Relaxed structures from a DFT study of Cl on As's site in BAs (F-43m); neutral

They can include metastable forms, forms that only their symmetry keeps from distorting, and reference structures, such as a clean host or a free molecule. Many lattices were held, and may come from another functional.

A supercell with the defect (31 As, 32 B and 1 Cl atoms, net moment 2 μB), relaxed in r2SCAN:
64
Lattice="0 9.573 0 -9.573 0 0 0 0 9.573" pbc="T T T"
B -4.796 0.014 0
B -2.385 2.381 0
B -9.56 4.778 0
B -4.774 4.801 0.007
B -7.193 7.19 0
B -2.407 7.167 0.007
As -3.59 1.197 1.197
As -5.968 3.606 1.182
As -1.165 3.558 1.192
As -8.377 5.984 1.197
As -3.59 5.984 1.192
As -6.016 8.41 1.192
As -1.213 8.362 1.182
Cl -8.376 1.198 1.574
B -2.392 -0.001 2.387
B -4.788 2.395 2.387
B -7.179 4.786 2.387
B -2.381 4.775 2.393
B -4.8 7.193 2.393
B -0.002 7.182 2.387
B -0.022 2.415 2.529
B -7.159 9.553 2.529
As -5.96 1.215 3.626
As -1.221 1.18 3.626
As -8.359 3.615 3.627
As -3.589 3.59 3.588
As -5.984 5.985 3.588
As -1.196 5.983 3.588
As -8.394 8.353 3.626
As -3.592 8.378 3.588
B -7.172 2.402 4.811
B -2.401 2.396 4.792
B -4.784 4.79 4.785
B -0.002 4.795 4.792
B -7.178 7.173 4.792
B -2.396 7.178 4.785
B -4.78 9.572 4.792
B -0.008 9.566 4.811
As -8.377 1.197 5.992
As -3.59 1.197 5.97
As -5.974 3.6 5.997
As -1.197 3.591 5.985
As -8.377 5.984 5.97
As -3.59 5.984 5.988
As -5.984 8.377 5.985
As -1.206 8.368 5.997
B -7.181 0.001 7.179
B -2.417 0.008 7.164
B -4.763 2.387 7.164
B 0 2.393 7.179
B -7.188 4.811 7.164
B -2.391 4.785 7.185
B -9.566 7.157 7.164
B -4.789 7.183 7.185
As -5.968 1.204 8.351
As -1.213 1.19 8.351
As -8.37 3.607 8.351
As -3.584 3.588 8.382
As -5.986 5.99 8.382
As -1.194 5.978 8.382
As -8.384 8.361 8.351
As -3.596 8.38 8.382
B -6.971 2.603 9.346
B -0.209 9.365 9.346

A supercell with the defect (107 As, 108 B and 1 Cl atoms, net moment 2 μB), relaxed in r2SCAN:
216
Lattice="0 14.3596 0 -14.3596 0 0 0 0 14.3596" pbc="T T T"
B -9.549 4.811 0.004
B -2.417 11.943 0.004
As -8.378 1.201 1.195
As -3.589 1.193 1.195
As -10.748 3.611 1.18
As -5.981 3.59 1.195
As -1.157 3.552 1.191
As -13.159 5.982 1.195
As -8.36 5.999 1.193
As -3.577 5.97 1.196
As -10.77 8.379 1.195
As -5.983 8.377 1.194
As -1.196 8.374 1.195
As -13.167 10.771 1.195
As -8.39 10.783 1.196
As -3.606 10.754 1.193
As -1.219 13.141 1.181
As -10.808 13.202 1.191
As -5.986 13.163 1.195
Cl -13.18 1.18 1.585
B -7.182 0.003 2.391
B -9.573 2.398 2.387
B -4.784 2.391 2.391
B -11.961 4.786 2.387
B -7.175 4.791 2.39
B -2.37 4.763 2.396
B -14.357 7.178 2.391
B -9.568 7.184 2.39
B -4.78 7.174 2.391
B -11.968 9.576 2.391
B -7.185 9.579 2.391
B -2.397 9.569 2.39
B -9.596 11.99 2.396
B -4.79 11.963 2.39
B -0.003 11.967 2.388
B -2.392 14.356 2.388
B -0.022 2.414 2.539
B -11.945 14.338 2.539
As -10.742 1.217 3.633
As -5.983 1.196 3.588
As -1.227 1.178 3.636
As -13.143 3.618 3.633
As -8.375 3.594 3.587
As -3.587 3.584 3.592
As -10.766 5.984 3.587
As -5.98 5.983 3.589
As -1.191 5.98 3.591
As -13.163 8.376 3.588
As -8.377 8.38 3.589
As -3.59 8.373 3.589
As -10.776 10.772 3.592
As -5.987 10.77 3.589
As -1.201 10.768 3.587
As -13.182 13.133 3.636
As -8.38 13.169 3.591
As -3.591 13.159 3.587
B -9.56 0 4.806
B -4.788 -0.001 4.784
B -11.958 2.401 4.816
B -7.178 2.395 4.784
B -2.408 2.394 4.808
B -9.57 4.789 4.786
B -4.783 4.787 4.784
B 0 4.8 4.806
B -11.964 7.181 4.784
B -7.178 7.182 4.784
B -2.393 7.177 4.784
B -9.572 9.576 4.784
B -4.788 9.571 4.783
B -0.001 9.572 4.784
B -11.966 11.952 4.808
B -7.183 11.966 4.784
B -2.396 11.964 4.786
B -0.008 14.352 4.817
As -13.163 1.197 5.999
As -8.368 1.2 5.991
As -3.599 1.193 5.992
As -10.761 3.599 5.999
As -5.982 3.591 5.981
As -1.198 3.591 5.992
As -13.16 5.991 5.991
As -8.373 5.986 5.982
As -3.59 5.982 5.982
As -10.769 8.378 5.981
As -5.983 8.376 5.983
As -1.198 8.374 5.98
As -13.167 10.76 5.992
As -8.377 10.77 5.982
As -3.593 10.766 5.982
As -10.768 13.161 5.992
As -5.985 13.161 5.981
As -1.206 13.153 5.999
B -7.177 0 7.179
B -9.566 2.396 7.186
B -4.789 2.394 7.179
B -0.002 2.395 7.187
B -11.963 4.794 7.186
B -7.177 4.789 7.177
B -2.395 4.789 7.181
B -9.571 7.183 7.177
B -4.786 7.18 7.179
B 0 7.182 7.179
B -11.966 9.571 7.179
B -7.18 9.574 7.179
B -2.395 9.57 7.177
B -9.57 11.964 7.181
B -4.789 11.964 7.177
B -0.002 11.959 7.187
B -11.964 14.358 7.187
B -2.4 14.357 7.187
As -10.766 1.198 8.379
As -5.984 1.197 8.369
As -1.2 1.195 8.379
As -13.162 3.593 8.379
As -8.37 3.594 8.378
As -3.592 3.59 8.375
As -10.766 5.99 8.378
As -5.982 5.984 8.377
As -1.198 5.984 8.375
As -13.163 8.376 8.369
As -8.376 8.378 8.377
As -3.591 8.375 8.377
As -10.769 10.768 8.375
As -5.985 10.769 8.377
As -1.201 10.762 8.378
As -13.165 13.159 8.379
As -8.375 13.162 8.375
As -3.597 13.159 8.378
B -9.568 0 9.57
B -4.799 0 9.563
B -11.964 2.396 9.57
B -7.167 2.395 9.564
B -2.397 2.394 9.57
B -9.569 4.79 9.571
B -4.785 4.787 9.573
B 0 4.792 9.57
B -11.965 7.193 9.564
B -7.179 7.181 9.573
B -2.393 7.178 9.573
B -9.573 9.575 9.573
B -4.787 9.573 9.573
B 0 9.56 9.563
B -11.966 11.962 9.57
B -7.181 11.966 9.573
B -2.397 11.963 9.571
B -0.002 14.357 9.571
As -13.163 1.196 10.763
As -8.359 1.198 10.752
As -3.608 1.194 10.752
As -10.766 3.594 10.765
As -5.979 3.591 10.77
As -1.195 3.589 10.766
As -13.161 6.001 10.752
As -8.375 5.985 10.772
As -3.588 5.981 10.77
As -10.769 8.38 10.77
As -5.983 8.376 10.77
As -1.198 8.372 10.77
As -13.165 10.751 10.752
As -8.379 10.772 10.77
As -3.592 10.767 10.772
As -10.771 13.164 10.766
As -5.987 13.162 10.77
As -1.201 13.159 10.765
B -2.419 0.004 11.938
B -9.548 2.389 11.937
B -11.97 4.812 11.937
B -14.355 11.941 11.938
B -11.969 0.004 11.957
B -7.181 0.003 11.964
B -14.355 2.391 11.957
B -4.785 2.392 11.965
B -7.176 4.788 11.966
B -2.389 4.783 11.966
B -14.357 7.179 11.964
B -9.572 7.184 11.966
B -4.784 7.178 11.964
B -11.968 9.575 11.965
B -7.181 9.575 11.964
B -2.394 9.57 11.966
B -9.576 11.97 11.966
B -4.79 11.966 11.966
As -10.753 1.208 13.13
As -1.214 1.188 13.128
As -13.152 3.606 13.13
As -13.172 13.146 13.128
As -5.983 1.197 13.163
As -8.374 3.592 13.16
As -3.582 3.584 13.165
As -10.768 5.985 13.16
As -5.979 5.983 13.163
As -1.191 5.975 13.165
As -13.163 8.376 13.163
As -8.376 8.381 13.163
As -3.59 8.372 13.163
As -10.775 10.778 13.165
As -5.988 10.769 13.163
As -1.199 10.767 13.16
As -8.385 13.169 13.165
As -3.593 13.161 13.16
B -11.75 2.609 14.129
B -0.216 14.144 14.125
B -9.583 0.019 14.356
B -7.178 2.396 14.357
B -2.382 2.376 14.357
B -14.34 4.776 14.356
B -4.78 4.783 14.358
B -11.963 7.182 14.357
B -7.171 7.189 14.358
B -2.388 7.174 14.358
B -9.577 9.579 14.358
B -4.794 9.565 14.358
B -0.002 9.572 14.357
B -11.984 11.978 14.357
B -7.185 11.971 14.358
B -4.788 14.357 14.357

A supercell with the defect (31 As, 32 B and 1 Cl atoms, net moment 2 μB), relaxed in HSE06 with r2SCAN's correction to the forces for the k-mesh:
64
Lattice="0 9.5368 0 -9.5368 0 0 0 0 9.5368" pbc="T T T"
B -4.754 4.783 0.003
B -2.397 7.14 0.003
As -3.578 1.191 1.191
As -1.159 3.541 1.186
As -5.945 3.592 1.177
As -8.346 5.959 1.191
As -3.577 5.96 1.186
As -1.21 8.327 1.177
As -5.996 8.378 1.186
Cl -8.342 1.195 1.567
B -2.382 -0.001 2.374
B -4.769 2.387 2.374
B -7.15 4.768 2.374
B -2.369 4.756 2.38
B -4.781 7.168 2.38
B -0.001 7.155 2.374
B -0.01 2.396 2.51
B -7.141 9.527 2.51
As -5.938 1.21 3.611
As -1.216 1.172 3.611
As -8.327 3.599 3.611
As -3.576 3.575 3.573
As -5.962 5.961 3.573
As -1.192 5.958 3.573
As -8.364 8.321 3.61
As -3.579 8.344 3.573
B -7.143 2.394 4.79
B -2.389 2.387 4.769
B -4.765 4.772 4.763
B -0.002 4.776 4.769
B -7.15 7.147 4.769
B -2.386 7.151 4.763
B -4.761 9.535 4.769
B -0.008 9.529 4.79
As -3.577 1.192 5.943
As -8.345 5.96 5.943
As -8.346 1.191 5.967
As -5.952 3.585 5.973
As -1.194 3.576 5.96
As -3.577 5.96 5.963
As -5.961 8.343 5.96
As -1.202 8.334 5.973
B -7.152 0.001 7.147
B -2.408 0.008 7.133
B -4.743 2.378 7.132
B 0.001 2.385 7.147
B -7.159 4.794 7.132
B -9.529 7.129 7.133
B -2.381 4.767 7.154
B -4.77 7.156 7.153
As -5.944 1.196 8.315
As -1.211 1.185 8.316
As -8.34 3.593 8.315
As -3.572 3.573 8.349
As -5.964 5.965 8.349
As -1.191 5.954 8.349
As -8.351 8.326 8.316
As -3.583 8.346 8.349
B -6.945 2.592 9.308
B -0.206 9.331 9.309
B -4.776 0.013 9.533
B -2.375 2.372 9.533
B -9.523 4.76 9.533
B -7.165 7.162 9.533

A supercell with the defect (31 As, 32 B and 1 Cl atoms, net moment 2 μB), relaxed in PBEsol with r2SCAN's correction to the forces for the k-mesh:
64
Lattice="0 9.5552 0 -9.5552 0 0 0 0 9.5552" pbc="T T T"
B -4.766 4.789 0.001
B -2.398 7.157 0.001
As -3.584 1.194 1.194
As -5.958 3.597 1.186
As -1.164 3.552 1.188
As -8.362 5.971 1.194
As -3.584 5.971 1.19
As -1.212 8.344 1.186
As -6.003 8.391 1.188
Cl -8.38 1.175 1.529
B -2.387 0.001 2.382
B -4.777 2.392 2.382
B -7.163 4.778 2.382
B -2.375 4.766 2.384
B -4.789 7.181 2.384
B 0.001 7.168 2.382
B -0.016 2.407 2.504
B -7.148 9.54 2.503
As -5.953 1.212 3.612
As -1.216 1.177 3.615
As -8.343 3.602 3.612
As -3.582 3.582 3.58
As -5.973 5.973 3.58
As -1.195 5.969 3.58
As -8.378 8.339 3.615
As -3.586 8.361 3.58
B -7.157 2.398 4.796
B -2.393 2.393 4.778
B -4.774 4.781 4.773
B -0.001 4.783 4.777
B -7.162 7.163 4.778
B -2.39 7.166 4.773
B -0.006 9.549 4.797
B -4.772 9.554 4.777
As -8.361 1.194 5.978
As -3.585 1.193 5.956
As -5.964 3.591 5.984
As -1.195 3.583 5.972
As -8.363 5.971 5.956
As -3.584 5.971 5.976
As -5.972 8.36 5.972
As -1.203 8.352 5.984
B -2.409 0.007 7.149
B -4.755 2.385 7.149
B -7.17 4.8 7.149
B -9.549 7.146 7.149
B -7.164 0.002 7.16
B -9.553 2.391 7.16
B -2.385 4.777 7.169
B -4.778 7.17 7.169
As -5.956 1.196 8.336
As -1.211 1.194 8.334
As -8.359 3.599 8.336
As -8.362 8.344 8.334
As -3.58 3.58 8.366
As -5.975 5.975 8.366
As -1.192 5.967 8.366
As -3.588 8.363 8.366
B -6.966 2.589 9.339
B -0.202 9.353 9.333
B -4.783 0.011 9.552
B -2.38 2.38 9.553
B -9.544 4.773 9.553
B -7.175 7.175 9.553
